Relaxed structures: CdZnGeO4

In CdZnGeO4, one Zn atom in 4 was replaced by In, Sb or Hg. All runs used one cell of 28 atoms, in which the atoms and the lattice relaxed.

CdZnGeO4 (Imma), relaxed in r2SCAN:
{"group": "Imma", "cell": {"a": 5.959, "b": 6.086, "c": 8.912}, "sites": [["Cd", "4e", 0, 0.25, 0.6129], ["Ge", "4c", 0.25, 0.25, 0.25], ["O", "8h", 0, 0.0409, 0.2467], ["O", "8i", 0.227, 0.25, 0.0417], ["Zn", "4a", 0, 0, 0]]}

CdZnGeO4 (Imma), relaxed in r2SCAN+SOC:
{"group": "Imma", "cell": {"a": 5.959, "b": 6.085, "c": 8.912}, "sites": [["Cd", "4e", 0, 0.25, 0.6129], ["Ge", "4c", 0.25, 0.25, 0.25], ["O", "8h", 0, 0.0408, 0.2467], ["O", "8i", 0.227, 0.25, 0.0417], ["Zn", "4a", 0, 0, 0]]}

In substituting for Zn in CdZnGeO4 (Imma), 1 in 4, relaxed in r2SCAN:
{"group": "P2/m", "cell": {"a": 6.245, "b": 6.002, "c": 8.906, "beta": 90.47}, "sites": [["Cd", "2m", 0.2475, 0, 0.6163], ["Cd", "2n", 0.2525, 0.5, 0.8782], ["Ge", "4o", 0.2445, 0.2527, 0.2546], ["In", "1d", 0.5, 0, 0], ["O", "2m", 0.0447, 0, 0.2474], ["O", "2m", 0.454, 0, 0.2482], ["O", "2n", 0.0419, 0.5, 0.2551], ["O", "2n", 0.4509, 0.5, 0.2533], ["O", "4o", 0.2432, 0.2312, 0.0408], ["O", "4o", 0.2498, 0.2745, 0.4623], ["Zn", "1a", 0, 0, 0], ["Zn", "1f", 0, 0.5, 0.5], ["Zn", "1h", 0.5, 0.5, 0.5]]}

In substituting for Zn in CdZnGeO4 (Imma), 1 in 4, relaxed in PBEsol:
{"group": "P2/m", "cell": {"a": 6.23, "b": 6.03, "c": 8.893, "beta": 90.54}, "sites": [["Cd", "2m", 0.247, 0, 0.6149], ["Cd", "2n", 0.2536, 0.5, 0.8794], ["Ge", "4o", 0.2443, 0.2527, 0.2547], ["In", "1d", 0.5, 0, 0], ["O", "2m", 0.0427, 0, 0.2471], ["O", "2m", 0.4554, 0, 0.2487], ["O", "2n", 0.0399, 0.5, 0.2551], ["O", "2n", 0.4524, 0.5, 0.2537], ["O", "4o", 0.2426, 0.2307, 0.0393], ["O", "4o", 0.2497, 0.2755, 0.464], ["Zn", "1a", 0, 0, 0], ["Zn", "1f", 0, 0.5, 0.5], ["Zn", "1h", 0.5, 0.5, 0.5]]}

In substituting for Zn in CdZnGeO4 (Imma), 1 in 4, relaxed in r2SCAN+SOC:
{"group": "P2/m", "cell": {"a": 6.245, "b": 6.001, "c": 8.902, "beta": 90.47}, "sites": [["Cd", "2m", 0.2475, 0, 0.6164], ["Cd", "2n", 0.2525, 0.5, 0.8781], ["Ge", "4o", 0.2445, 0.2527, 0.2546], ["In", "1d", 0.5, 0, 0], ["O", "2m", 0.0448, 0, 0.2474], ["O", "2m", 0.4539, 0, 0.2482], ["O", "2n", 0.042, 0.5, 0.255], ["O", "2n", 0.4508, 0.5, 0.2533], ["O", "4o", 0.2432, 0.2312, 0.0407], ["O", "4o", 0.2498, 0.2745, 0.4624], ["Zn", "1a", 0, 0, 0], ["Zn", "1f", 0, 0.5, 0.5], ["Zn", "1h", 0.5, 0.5, 0.5]]}

Sb substituting for Zn in CdZnGeO4 (Imma), 1 in 4, relaxed in r2SCAN:
28
Lattice="-5.9834 0 0 0 -6.2571 -0.1113 0 0.1603 8.965" pbc="T T T"
Zn -0.015 -6.104 0.006
O -4.519 -1.223 0.465
O -1.494 -1.223 0.465
Cd -3.007 -4.679 1.025
O -0.015 -2.841 1.951
O -3.007 -2.759 2.188
Ge -4.467 -1.445 2.292
Ge -1.547 -1.445 2.292
O -3.007 -0.163 2.447
O -0.015 -0.248 2.351
Cd -0.015 -4.563 3.377
O -4.387 -1.665 4.119
O -1.627 -1.665 4.119
Zn -3.007 -3.187 4.383
Zn -3.007 -0.066 4.539
O -4.34 -4.809 4.728
O -1.674 -4.809 4.728
Cd -0.015 -1.393 5.538
O -0.015 -3.48 6.372
Ge -4.497 -4.648 6.572
Ge -1.516 -4.648 6.572
O -3.007 -3.342 6.553
O -3.007 -5.862 6.748
O -0.015 -5.919 6.798
Cd -3.007 -1.543 7.888
O -4.658 -4.379 8.556
O -1.356 -4.379 8.556
Sb -0.015 -2.716 8.731

Sb substituting for Zn in CdZnGeO4 (Imma), 1 in 4, relaxed in PBEsol:
28
Lattice="-6.0179 0 0 0 -6.2617 -0.107 0 0.1549 8.933" pbc="T T T"
Zn -0.015 -6.136 0.005
O -4.555 -1.276 0.434
O -1.494 -1.276 0.434
Cd -3.024 -4.657 1.026
O -0.015 -2.825 2.021
O -3.024 -2.769 2.212
Ge -4.496 -1.45 2.288
Ge -1.553 -1.45 2.288
O -0.015 -0.23 2.301
O -3.024 -0.159 2.404
Cd -0.015 -4.597 3.369
O -4.395 -1.611 4.133
O -1.654 -1.611 4.133
Zn -3.024 -3.155 4.384
Zn -3.024 -0.026 4.512
O -4.36 -4.761 4.697
O -1.689 -4.761 4.697
Cd -0.015 -1.415 5.509
O -0.015 -3.464 6.395
Ge -4.521 -4.662 6.555
Ge -1.528 -4.662 6.555
O -3.024 -3.345 6.557
O -3.024 -5.901 6.673
O -0.015 -5.938 6.749
Cd -3.024 -1.547 7.852
O -4.674 -4.451 8.533
O -1.375 -4.451 8.533
Sb -0.015 -2.759 8.719

Sb substituting for Zn in CdZnGeO4 (Imma), 1 in 4, relaxed in r2SCAN+SOC:
28
Lattice="-5.9826 0 0 0 -6.257 -0.1123 0 0.1619 8.9627" pbc="T T T"
Zn -0.015 -6.104 0.004
O -4.519 -1.221 0.465
O -1.494 -1.221 0.465
Cd -3.007 -4.678 1.024
O -0.015 -2.839 1.951
O -3.007 -2.758 2.187
Ge -4.467 -1.444 2.291
Ge -1.546 -1.444 2.291
O -3.007 -0.162 2.446
O -0.015 -0.247 2.35
Cd -0.015 -4.562 3.376
O -4.387 -1.665 4.118
O -1.627 -1.665 4.118
Zn -3.007 -3.187 4.381
Zn -3.007 -0.066 4.538
O -4.34 -4.809 4.726
O -1.674 -4.809 4.726
Cd -0.015 -1.393 5.537
O -0.015 -3.48 6.368
O -3.007 -3.341 6.55
Ge -4.497 -4.647 6.57
Ge -1.516 -4.647 6.57
O -3.007 -5.861 6.746
O -0.015 -5.917 6.796
Cd -3.007 -1.542 7.886
O -4.657 -4.377 8.552
O -1.356 -4.377 8.552
Sb -0.015 -2.715 8.727

Hg substituting for Zn in CdZnGeO4 (Imma), 1 in 4, relaxed in r2SCAN:
{"group": "P2/m", "cell": {"a": 6.154, "b": 5.966, "c": 9.068, "beta": 92.06}, "sites": [["Cd", "2m", 0.2516, 0, 0.6116], ["Cd", "2n", 0.2617, 0.5, 0.8862], ["Ge", "4o", 0.2375, 0.2513, 0.2572], ["Hg", "1d", 0.5, 0, 0], ["O", "2m", 0.0291, 0, 0.249], ["O", "2m", 0.4388, 0, 0.2638], ["O", "2n", 0.0291, 0.5, 0.2599], ["O", "2n", 0.4526, 0.5, 0.2574], ["O", "4o", 0.2253, 0.2417, 0.052], ["O", "4o", 0.2468, 0.2755, 0.4614], ["Zn", "1a", 0, 0, 0], ["Zn", "1f", 0, 0.5, 0.5], ["Zn", "1h", 0.5, 0.5, 0.5]]}

Hg substituting for Zn in CdZnGeO4 (Imma), 1 in 4, relaxed in PBEsol:
{"group": "P2/m", "cell": {"a": 6.153, "b": 5.992, "c": 9.033, "beta": 91.99}, "sites": [["Cd", "2m", 0.251, 0, 0.6108], ["Cd", "2n", 0.2623, 0.5, 0.8865], ["Ge", "4o", 0.2378, 0.2513, 0.257], ["Hg", "1d", 0.5, 0, 0], ["O", "2m", 0.0287, 0, 0.2489], ["O", "2m", 0.4405, 0, 0.2641], ["O", "2n", 0.0281, 0.5, 0.2598], ["O", "2n", 0.4538, 0.5, 0.2572], ["O", "4o", 0.2254, 0.2409, 0.0501], ["O", "4o", 0.2471, 0.2765, 0.463], ["Zn", "1a", 0, 0, 0], ["Zn", "1f", 0, 0.5, 0.5], ["Zn", "1h", 0.5, 0.5, 0.5]]}

Hg substituting for Zn in CdZnGeO4 (Imma), 1 in 4, relaxed in r2SCAN+SOC:
{"group": "P2/m", "cell": {"a": 6.152, "b": 5.964, "c": 9.07, "beta": 92.06}, "sites": [["Cd", "2m", 0.2515, 0, 0.6116], ["Cd", "2n", 0.262, 0.5, 0.8863], ["Ge", "4o", 0.2376, 0.2513, 0.2572], ["Hg", "1d", 0.5, 0, 0], ["O", "2m", 0.0291, 0, 0.2489], ["O", "2m", 0.4388, 0, 0.2638], ["O", "2n", 0.0291, 0.5, 0.2597], ["O", "2n", 0.4527, 0.5, 0.2574], ["O", "4o", 0.2256, 0.2416, 0.052], ["O", "4o", 0.2468, 0.2754, 0.4613], ["Zn", "1a", 0, 0, 0], ["Zn", "1f", 0, 0.5, 0.5], ["Zn", "1h", 0.5, 0.5, 0.5]]}
